Relaxed structures: NaScO2

Hydrostatic pressure was applied to NaScO2. The atoms and the lattice relaxed at each pressure.

NaScO2 (R-3m), relaxed in PBEsol (Quantum ESPRESSO):
{"group": "R-3m", "cell": {"a": 3.142, "c": 16.191}, "sites": [["Na", "3b", 0, 0, 0.5], ["O", "6c", 0, 0, 0.2655], ["Sc", "3a", 0, 0, 0]]}

NaScO2 (R-3m), relaxed in WC (GPAW):
{"group": "R-3m", "cell": {"a": 3.146, "c": 16.255}, "sites": [["Na", "3b", 0, 0, 0.5], ["O", "6c", 0, 0, 0.2657], ["Sc", "3a", 0, 0, 0]]}

NaScO2 (R-3m), relaxed in LDA (CP2K):
{"group": "R-3m", "cell": {"a": 3.108, "c": 15.86}, "sites": [["Na", "3b", 0, 0, 0.5], ["O", "6c", 0, 0, 0.2646], ["Sc", "3a", 0, 0, 0]]}

NaScO2 (R-3m), at 2 GPa, relaxed in PBEsol (Quantum ESPRESSO):
{"group": "R-3m", "cell": {"a": 3.128, "c": 16.05}, "sites": [["Na", "3b", 0, 0, 0.5], ["O", "6c", 0, 0, 0.265], ["Sc", "3a", 0, 0, 0]]}

NaScO2 (R-3m), at 2 GPa, relaxed in WC (GPAW):
{"group": "R-3m", "cell": {"a": 3.132, "c": 16.114}, "sites": [["Na", "3b", 0, 0, 0.5], ["O", "6c", 0, 0, 0.2651], ["Sc", "3a", 0, 0, 0]]}

NaScO2 (R-3m), at 2 GPa, relaxed in LDA (CP2K):
{"group": "R-3m", "cell": {"a": 3.095, "c": 15.728}, "sites": [["Na", "3b", 0, 0, 0.5], ["O", "6c", 0, 0, 0.2641], ["Sc", "3a", 0, 0, 0]]}

NaScO2 (R-3m), at 4 GPa, relaxed in PBEsol (Quantum ESPRESSO):
{"group": "R-3m", "cell": {"a": 3.115, "c": 15.919}, "sites": [["Na", "3b", 0, 0, 0.5], ["O", "6c", 0, 0, 0.2644], ["Sc", "3a", 0, 0, 0]]}

NaScO2 (R-3m), at 4 GPa, relaxed in WC (GPAW):
{"group": "R-3m", "cell": {"a": 3.119, "c": 15.983}, "sites": [["Na", "3b", 0, 0, 0.5], ["O", "6c", 0, 0, 0.2646], ["Sc", "3a", 0, 0, 0]]}

NaScO2 (R-3m), at 4 GPa, relaxed in LDA (CP2K):
{"group": "R-3m", "cell": {"a": 3.084, "c": 15.608}, "sites": [["Na", "3b", 0, 0, 0.5], ["O", "6c", 0, 0, 0.2635], ["Sc", "3a", 0, 0, 0]]}

NaScO2 (R-3m), at 8 GPa, relaxed in PBEsol (Quantum ESPRESSO):
{"group": "R-3m", "cell": {"a": 3.091, "c": 15.687}, "sites": [["Na", "3b", 0, 0, 0.5], ["O", "6c", 0, 0, 0.2635], ["Sc", "3a", 0, 0, 0]]}

NaScO2 (R-3m), at 8 GPa, relaxed in WC (GPAW):
{"group": "R-3m", "cell": {"a": 3.095, "c": 15.751}, "sites": [["Na", "3b", 0, 0, 0.5], ["O", "6c", 0, 0, 0.2637], ["Sc", "3a", 0, 0, 0]]}

NaScO2 (R-3m), at 8 GPa, relaxed in LDA (CP2K):
{"group": "R-3m", "cell": {"a": 3.062, "c": 15.391}, "sites": [["Na", "3b", 0, 0, 0.5], ["O", "6c", 0, 0, 0.2626], ["Sc", "3a", 0, 0, 0]]}
